Relaxed structures: Cu2GaAl3

In Cu2GaAl3, every Al atom was replaced by Zn, Ge or In. Each began in the structure of Cu2GaAl3, and the atoms and the lattice relaxed within its symmetry.

Cu2GaAl3 (P-4m2), relaxed in WC (GPAW):
{"group": "P-4m2", "cell": {"a": 4.067, "c": 5.711}, "sites": [["Al", "1b", 0.5, 0.5, 0], ["Al", "1c", 0.5, 0.5, 0.5], ["Al", "1d", 0, 0, 0.5], ["Cu", "2g", 0, 0.5, 0.2517], ["Ga", "1a", 0, 0, 0]]}

Cu2GaAl3 (P-4m2), relaxed in GAM (VASP):
{"group": "P-4m2", "cell": {"a": 4.118, "c": 5.732}, "sites": [["Al", "1b", 0.5, 0.5, 0], ["Al", "1c", 0.5, 0.5, 0.5], ["Al", "1d", 0, 0, 0.5], ["Cu", "2g", 0, 0.5, 0.2511], ["Ga", "1a", 0, 0, 0]]}

Cu2GaAl3 (P-4m2), relaxed in r2SCAN+rVV10 (our DFT code):
{"group": "P-4m2", "cell": {"a": 4.059, "c": 5.662}, "sites": [["Al", "1b", 0.5, 0.5, 0], ["Al", "1c", 0.5, 0.5, 0.5], ["Al", "1d", 0, 0, 0.5], ["Cu", "2g", 0, 0.5, 0.251], ["Ga", "1a", 0, 0, 0]]}

Cu2GaZn3 (P-4m2), relaxed in PBEsol (our DFT code):
{"group": "P-4m2", "cell": {"a": 4.04, "c": 5.598}, "sites": [["Cu", "2g", 0, 0.5, 0.2482], ["Ga", "1a", 0, 0, 0], ["Zn", "1b", 0.5, 0.5, 0], ["Zn", "1c", 0.5, 0.5, 0.5], ["Zn", "1d", 0, 0, 0.5]]}

Cu2GaZn3 (P-4m2), relaxed in WC (GPAW):
{"group": "P-4m2", "cell": {"a": 4.034, "c": 5.655}, "sites": [["Cu", "2g", 0, 0.5, 0.2492], ["Ga", "1a", 0, 0, 0], ["Zn", "1b", 0.5, 0.5, 0], ["Zn", "1c", 0.5, 0.5, 0.5], ["Zn", "1d", 0, 0, 0.5]]}

Cu2GaZn3 (P-4m2), relaxed in GAM (VASP):
{"group": "P-4m2", "cell": {"a": 4.18, "c": 6.017}, "sites": [["Cu", "2g", 0, 0.5, 0.247], ["Ga", "1a", 0, 0, 0], ["Zn", "1b", 0.5, 0.5, 0], ["Zn", "1c", 0.5, 0.5, 0.5], ["Zn", "1d", 0, 0, 0.5]]}

Cu2GaZn3 (P-4m2), relaxed in r2SCAN+rVV10 (our DFT code):
{"group": "P-4m2", "cell": {"a": 4.038, "c": 5.591}, "sites": [["Cu", "2g", 0, 0.5, 0.248], ["Ga", "1a", 0, 0, 0], ["Zn", "1b", 0.5, 0.5, 0], ["Zn", "1c", 0.5, 0.5, 0.5], ["Zn", "1d", 0, 0, 0.5]]}

Cu2GaZn3 (P-4m2), relaxed in HSE06 (our DFT code):
{"group": "P-4m2", "cell": {"a": 4.077, "c": 5.822}, "sites": [["Cu", "2g", 0, 0.5, 0.2474], ["Ga", "1a", 0, 0, 0], ["Zn", "1b", 0.5, 0.5, 0], ["Zn", "1c", 0.5, 0.5, 0.5], ["Zn", "1d", 0, 0, 0.5]]}

Cu2GaGe3 (P-4m2), relaxed in PBEsol (our DFT code):
{"group": "P-4m2", "cell": {"a": 4.129, "c": 5.77}, "sites": [["Cu", "2g", 0, 0.5, 0.2509], ["Ga", "1a", 0, 0, 0], ["Ge", "1b", 0.5, 0.5, 0], ["Ge", "1c", 0.5, 0.5, 0.5], ["Ge", "1d", 0, 0, 0.5]]}

Cu2GaGe3 (P-4m2), relaxed in WC (GPAW):
{"group": "P-4m2", "cell": {"a": 4.139, "c": 5.798}, "sites": [["Cu", "2g", 0, 0.5, 0.2509], ["Ga", "1a", 0, 0, 0], ["Ge", "1b", 0.5, 0.5, 0], ["Ge", "1c", 0.5, 0.5, 0.5], ["Ge", "1d", 0, 0, 0.5]]}

Cu2GaGe3 (P-4m2), relaxed in GAM (VASP):
{"group": "P-4m2", "cell": {"a": 4.232, "c": 5.903}, "sites": [["Cu", "2g", 0, 0.5, 0.2516], ["Ga", "1a", 0, 0, 0], ["Ge", "1b", 0.5, 0.5, 0], ["Ge", "1c", 0.5, 0.5, 0.5], ["Ge", "1d", 0, 0, 0.5]]}

Cu2GaGe3 (P-4m2), relaxed in r2SCAN+rVV10 (our DFT code):
{"group": "P-4m2", "cell": {"a": 4.127, "c": 5.765}, "sites": [["Cu", "2g", 0, 0.5, 0.2506], ["Ga", "1a", 0, 0, 0], ["Ge", "1b", 0.5, 0.5, 0], ["Ge", "1c", 0.5, 0.5, 0.5], ["Ge", "1d", 0, 0, 0.5]]}

Cu2GaGe3 (P-4m2), relaxed in HSE06 (our DFT code):
{"group": "P-4m2", "cell": {"a": 4.219, "c": 5.689}, "sites": [["Cu", "2g", 0, 0.5, 0.251], ["Ga", "1a", 0, 0, 0], ["Ge", "1b", 0.5, 0.5, 0], ["Ge", "1c", 0.5, 0.5, 0.5], ["Ge", "1d", 0, 0, 0.5]]}

Cu2GaIn3 (P-4m2), relaxed in WC (GPAW):
{"group": "P-4m2", "cell": {"a": 4.353, "c": 6.145}, "sites": [["Cu", "2g", 0, 0.5, 0.2389], ["Ga", "1a", 0, 0, 0], ["In", "1b", 0.5, 0.5, 0], ["In", "1c", 0.5, 0.5, 0.5], ["In", "1d", 0, 0, 0.5]]}

Cu2GaIn3 (P-4m2), relaxed in GAM (VASP):
{"group": "P-4m2", "cell": {"a": 4.53, "c": 6.412}, "sites": [["Cu", "2g", 0, 0.5, 0.2379], ["Ga", "1a", 0, 0, 0], ["In", "1b", 0.5, 0.5, 0], ["In", "1c", 0.5, 0.5, 0.5], ["In", "1d", 0, 0, 0.5]]}

Cu2GaIn3 (P-4m2), relaxed in r2SCAN+rVV10 (our DFT code):
{"group": "P-4m2", "cell": {"a": 4.343, "c": 6.151}, "sites": [["Cu", "2g", 0, 0.5, 0.2384], ["Ga", "1a", 0, 0, 0], ["In", "1b", 0.5, 0.5, 0], ["In", "1c", 0.5, 0.5, 0.5], ["In", "1d", 0, 0, 0.5]]}

Cu2GaZn3 (P-4m2), held on the lattice of Cu2GaAl3, relaxed in r2SCAN (our DFT code):
{"group": "P-4m2", "cell": {"a": 4.067, "c": 5.68}, "sites": [["Cu", "2g", 0, 0.5, 0.2477], ["Ga", "1a", 0, 0, 0], ["Zn", "1b", 0.5, 0.5, 0], ["Zn", "1c", 0.5, 0.5, 0.5], ["Zn", "1d", 0, 0, 0.5]]}

Cu2GaZn3 (P-4m2), held on the lattice of Cu2GaAl3, relaxed in PBEsol (our DFT code):
{"group": "P-4m2", "cell": {"a": 4.059, "c": 5.677}, "sites": [["Cu", "2g", 0, 0.5, 0.248], ["Ga", "1a", 0, 0, 0], ["Zn", "1b", 0.5, 0.5, 0], ["Zn", "1c", 0.5, 0.5, 0.5], ["Zn", "1d", 0, 0, 0.5]]}

Cu2GaZn3 (P-4m2), held on the lattice of Cu2GaAl3, relaxed in WC (GPAW):
{"group": "P-4m2", "cell": {"a": 4.067, "c": 5.711}, "sites": [["Cu", "2g", 0, 0.5, 0.249], ["Ga", "1a", 0, 0, 0], ["Zn", "1b", 0.5, 0.5, 0], ["Zn", "1c", 0.5, 0.5, 0.5], ["Zn", "1d", 0, 0, 0.5]]}

Cu2GaZn3 (P-4m2), held on the lattice of Cu2GaAl3, relaxed in GAM (VASP):
{"group": "P-4m2", "cell": {"a": 4.118, "c": 5.732}, "sites": [["Cu", "2g", 0, 0.5, 0.2475], ["Ga", "1a", 0, 0, 0], ["Zn", "1b", 0.5, 0.5, 0], ["Zn", "1c", 0.5, 0.5, 0.5], ["Zn", "1d", 0, 0, 0.5]]}

Cu2GaZn3 (P-4m2), held on the lattice of Cu2GaAl3, relaxed in r2SCAN+rVV10 (our DFT code):
{"group": "P-4m2", "cell": {"a": 4.058, "c": 5.663}, "sites": [["Cu", "2g", 0, 0.5, 0.2478], ["Ga", "1a", 0, 0, 0], ["Zn", "1b", 0.5, 0.5, 0], ["Zn", "1c", 0.5, 0.5, 0.5], ["Zn", "1d", 0, 0, 0.5]]}

Cu2GaZn3 (P-4m2), held on the lattice of Cu2GaAl3, relaxed in HSE06 (our DFT code):
{"group": "P-4m2", "cell": {"a": 4.068, "c": 5.775}, "sites": [["Cu", "2g", 0, 0.5, 0.2476], ["Ga", "1a", 0, 0, 0], ["Zn", "1b", 0.5, 0.5, 0], ["Zn", "1c", 0.5, 0.5, 0.5], ["Zn", "1d", 0, 0, 0.5]]}
